Computed properties of W3B2 (P4/mbm)

The starting structure is a calculated one, made by putting other elements into a structure from the Materials Project or the Crystallography Open Database and relaxing it with the learned potential PET-OMat.

The geometry is from r2SCAN (our DFT code, 500 eV cutoff) under symmetry constraints. Values from PBEsol (our DFT code) and the machine-learned potential PET-MAD-S 1.6 follow a separate relaxation.

Computing times, on virtual CPUs of a shared AMD EPYC server
Method | k-points | One run
r2SCAN (our DFT code) | 6×6×11 | 44 s on 1 CPU
r2SCAN (VASP) | 6×6×11 | not given
PBEsol (our DFT code) | 6×6×11 | 30 s on 1 CPU
r2SCAN+SOC (our DFT code) | 6×6×11 | 78 s on 2 CPUs
HSE06 (our DFT code) | 6×6×10 | 54 s on 6 CPUs
PET-MAD-S 1.6 | n/a | under 1 s on 1 CPU
One run is the wall time to compute the 10-atom cell from scratch, at fixed geometry with those k-points, plus any analysis of its bands, orbitals and charges, which differs between methods.

The density of states is a broadened average over interpolated bands, and can be 20% or more from the value at the Fermi level itself.

Property | Method and value
Formation energy (eV/atom) | r2SCAN gives −0.279, PBEsol gives −0.319, PET-MAD-S 1.6 gives −0.282
Volume per atom (Å³) | r2SCAN gives 11.48, PBEsol gives 11.37, PET-MAD-S 1.6 gives 11.48
Bulk modulus (GPa) | PBEsol gives 351, PET-MAD-S 1.6 gives 278
Density of states at E_F (states/eV per atom) | r2SCAN gives 0.38, PBEsol gives 0.40
Shear modulus (GPa) | PBEsol gives 191, PET-MAD-S 1.6 gives 158
Debye temperature from elasticity (K) | PBEsol gives 498, PET-MAD-S 1.6 gives 454
Highest phonon at Γ (cm⁻¹) | PBEsol gives 590, PET-MAD-S 1.6 gives 575

It has no band gap in r2SCAN, and the states at the Fermi level are mainly W d. It has none in HSE06 either.

At 0 K, PBEsol finds no imaginary vibration at the zone centre.

{"space_group": "P4/mbm (No. 127)", "abc_angstrom": [6.031, 6.031, 3.155], "angles": [90, 90, 90], "sites": [["B", "4g", 0.1169, 0.3831, 0], ["W", "2a", 0, 0, 0], ["W", "4h", 0.3308, 0.1692, 0.5]]}